Computed properties of Nb4CN3 (Pmmm)

The starting structure is that of NbN (Fm-3m), with 1/4 of the N replaced by C in one ordered arrangement.

The geometry is from PBEsol (Quantum ESPRESSO, 40 Ry cutoff) under symmetry constraints. Values from the machine-learned potential SevenNet-0 follow a separate relaxation.

Computing times, on virtual CPUs of a shared server
Method | k-points | One run
PBEsol (Quantum ESPRESSO) | 11×8×6 | 1.9 min on 4 CPUs
LAK (VASP) | 11×8×6 | not given
SevenNet-0 | n/a | under 1 s on 1 CPU
One run is the wall time to compute the 8-atom cell from scratch, at fixed geometry with those k-points, plus any analysis of its bands, orbitals and charges, which differs between methods.

A machine-learned potential finds that this structure, once disturbed, distorts and gains at least 33 meV per atom. The density of states is a broadened average over interpolated bands, and can be 20% or more from the value at the Fermi level itself. The formation energy's elemental references include diamond-cubic C.

The crystal is orthorhombic (Pmmm). Its primitive cell in fractional coordinates:
a, b, c = 3.103, 4.388, 6.245 Å; α, β, γ = 90°, 90°, 90°
C 0.5 0.5 0.5
N 0 0 0.2505
N 0 0 0.7495
N 0.5 0.5 0
Nb 0 0.5 0.7434
Nb 0.5 0 0
Nb 0 0.5 0.2566
Nb 0.5 0 0.5

Property | Method and value
Formation energy (eV/atom) | PBEsol gives −1.075, SevenNet-0 gives −0.854
Volume per atom (Å³) | PBEsol gives 10.63, SevenNet-0 gives 11.16
Bulk modulus (GPa) | SevenNet-0 gives 295
Density of states at E_F (states/eV per atom) | PBEsol gives 0.47

It has no band gap in PBEsol, and the states at the Fermi level are mainly Nb d.

At 0 K, SevenNet-0 finds it unstable, with imaginary vibration at the zone centre (down to 128i cm⁻¹).